Relaxed structures: Sn4Si3

Biaxial strain was applied to Sn4Si3 in the (0001) plane. Positive strain is tensile. The atoms and the rest of the lattice relaxed, so that the only stress is the imposed one.

Sn4Si3 (R3m), relaxed in PBEsol:
{"group": "R3m", "cell": {"a": 4.278, "c": 74.062}, "sites": [["Si", "3a", 0, 0, 0.1818], ["Si", "3a", 0, 0, 0.2135], ["Si", "3a", 0, 0, 0.3531], ["Si", "3a", 0, 0, 0.5071], ["Si", "3a", 0, 0, 0.6398], ["Si", "3a", 0, 0, 0.9267], ["Sn", "3a", 0, 0, 0.0312], ["Sn", "3a", 0, 0, 0.0692], ["Sn", "3a", 0, 0, 0.3179], ["Sn", "3a", 0, 0, 0.4721], ["Sn", "3a", 0, 0, 0.6047], ["Sn", "3a", 0, 0, 0.7518], ["Sn", "3a", 0, 0, 0.7894], ["Sn", "3a", 0, 0, 0.8915]]}

Sn4Si3 (R3m), -1% biaxial strain in the (0001) plane, relaxed in r2SCAN:
{"group": "R3m", "cell": {"a": 4.257, "c": 74.609}, "sites": [["Si", "3a", 0, 0, 0.0734], ["Si", "3a", 0, 0, 0.3601], ["Si", "3a", 0, 0, 0.4934], ["Si", "3a", 0, 0, 0.6469], ["Si", "3a", 0, 0, 0.7865], ["Si", "3a", 0, 0, 0.8181], ["Sn", "3a", 0, 0, 0.1083], ["Sn", "3a", 0, 0, 0.2107], ["Sn", "3a", 0, 0, 0.2482], ["Sn", "3a", 0, 0, 0.3951], ["Sn", "3a", 0, 0, 0.5282], ["Sn", "3a", 0, 0, 0.6819], ["Sn", "3a", 0, 0, 0.9307], ["Sn", "3a", 0, 0, 0.9686]]}

Sn4Si3 (R3m), -1% biaxial strain in the (0001) plane, relaxed in PBEsol:
{"group": "R3m", "cell": {"a": 4.236, "c": 74.494}, "sites": [["Si", "3a", 0, 0, 0.1819], ["Si", "3a", 0, 0, 0.2134], ["Si", "3a", 0, 0, 0.3529], ["Si", "3a", 0, 0, 0.5071], ["Si", "3a", 0, 0, 0.6397], ["Si", "3a", 0, 0, 0.9265], ["Sn", "3a", 0, 0, 0.0312], ["Sn", "3a", 0, 0, 0.069], ["Sn", "3a", 0, 0, 0.318], ["Sn", "3a", 0, 0, 0.4723], ["Sn", "3a", 0, 0, 0.6048], ["Sn", "3a", 0, 0, 0.752], ["Sn", "3a", 0, 0, 0.7893], ["Sn", "3a", 0, 0, 0.8916]]}

Sn4Si3 (R3m), +1% biaxial strain in the (0001) plane, relaxed in r2SCAN:
{"group": "R3m", "cell": {"a": 4.343, "c": 73.916}, "sites": [["Si", "3a", 0, 0, 0.1818], ["Si", "3a", 0, 0, 0.2137], ["Si", "3a", 0, 0, 0.3534], ["Si", "3a", 0, 0, 0.5065], ["Si", "3a", 0, 0, 0.6401], ["Si", "3a", 0, 0, 0.9269], ["Sn", "3a", 0, 0, 0.0313], ["Sn", "3a", 0, 0, 0.0696], ["Sn", "3a", 0, 0, 0.318], ["Sn", "3a", 0, 0, 0.4713], ["Sn", "3a", 0, 0, 0.6048], ["Sn", "3a", 0, 0, 0.7515], ["Sn", "3a", 0, 0, 0.7894], ["Sn", "3a", 0, 0, 0.8916]]}

Sn4Si3 (R3m), +1% biaxial strain in the (0001) plane, relaxed in PBEsol:
{"group": "R3m", "cell": {"a": 4.321, "c": 73.66}, "sites": [["Si", "3a", 0, 0, 0.0732], ["Si", "3a", 0, 0, 0.36], ["Si", "3a", 0, 0, 0.4929], ["Si", "3a", 0, 0, 0.6468], ["Si", "3a", 0, 0, 0.7864], ["Si", "3a", 0, 0, 0.8183], ["Sn", "3a", 0, 0, 0.1085], ["Sn", "3a", 0, 0, 0.2105], ["Sn", "3a", 0, 0, 0.2483], ["Sn", "3a", 0, 0, 0.3953], ["Sn", "3a", 0, 0, 0.5281], ["Sn", "3a", 0, 0, 0.6822], ["Sn", "3a", 0, 0, 0.9306], ["Sn", "3a", 0, 0, 0.9689]]}

Sn4Si3 (R3m), +2% biaxial strain in the (0001) plane, relaxed in r2SCAN:
{"group": "R3m", "cell": {"a": 4.386, "c": 73.597}, "sites": [["Si", "3a", 0, 0, 0.1818], ["Si", "3a", 0, 0, 0.2137], ["Si", "3a", 0, 0, 0.3535], ["Si", "3a", 0, 0, 0.5065], ["Si", "3a", 0, 0, 0.6403], ["Si", "3a", 0, 0, 0.927], ["Sn", "3a", 0, 0, 0.0312], ["Sn", "3a", 0, 0, 0.0698], ["Sn", "3a", 0, 0, 0.318], ["Sn", "3a", 0, 0, 0.4711], ["Sn", "3a", 0, 0, 0.6047], ["Sn", "3a", 0, 0, 0.7513], ["Sn", "3a", 0, 0, 0.7895], ["Sn", "3a", 0, 0, 0.8915]]}

Sn4Si3 (R3m), +2% biaxial strain in the (0001) plane, relaxed in PBEsol:
{"group": "R3m", "cell": {"a": 4.364, "c": 73.298}, "sites": [["Si", "3a", 0, 0, 0.1817], ["Si", "3a", 0, 0, 0.2137], ["Si", "3a", 0, 0, 0.3534], ["Si", "3a", 0, 0, 0.5071], ["Si", "3a", 0, 0, 0.6401], ["Si", "3a", 0, 0, 0.9269], ["Sn", "3a", 0, 0, 0.031], ["Sn", "3a", 0, 0, 0.0696], ["Sn", "3a", 0, 0, 0.3178], ["Sn", "3a", 0, 0, 0.4716], ["Sn", "3a", 0, 0, 0.6046], ["Sn", "3a", 0, 0, 0.7515], ["Sn", "3a", 0, 0, 0.7896], ["Sn", "3a", 0, 0, 0.8914]]}

Sn4Si3 (R3m), +2% biaxial strain in the (0001) plane, other dimensions held, relaxed in r2SCAN:
{"group": "R3m", "cell": {"a": 4.386, "c": 74.263}, "sites": [["Si", "3a", 0, 0, 0.1818], ["Si", "3a", 0, 0, 0.2137], ["Si", "3a", 0, 0, 0.3534], ["Si", "3a", 0, 0, 0.5064], ["Si", "3a", 0, 0, 0.6402], ["Si", "3a", 0, 0, 0.9269], ["Sn", "3a", 0, 0, 0.0313], ["Sn", "3a", 0, 0, 0.0697], ["Sn", "3a", 0, 0, 0.318], ["Sn", "3a", 0, 0, 0.4712], ["Sn", "3a", 0, 0, 0.6048], ["Sn", "3a", 0, 0, 0.7514], ["Sn", "3a", 0, 0, 0.7895], ["Sn", "3a", 0, 0, 0.8916]]}

Sn4Si3 (R3m), +2% biaxial strain in the (0001) plane, other dimensions held, relaxed in PBEsol:
{"group": "R3m", "cell": {"a": 4.364, "c": 74.062}, "sites": [["Si", "3a", 0, 0, 0.1818], ["Si", "3a", 0, 0, 0.2137], ["Si", "3a", 0, 0, 0.3533], ["Si", "3a", 0, 0, 0.507], ["Si", "3a", 0, 0, 0.64], ["Si", "3a", 0, 0, 0.9268], ["Sn", "3a", 0, 0, 0.0311], ["Sn", "3a", 0, 0, 0.0695], ["Sn", "3a", 0, 0, 0.3178], ["Sn", "3a", 0, 0, 0.4717], ["Sn", "3a", 0, 0, 0.6047], ["Sn", "3a", 0, 0, 0.7516], ["Sn", "3a", 0, 0, 0.7896], ["Sn", "3a", 0, 0, 0.8915]]}
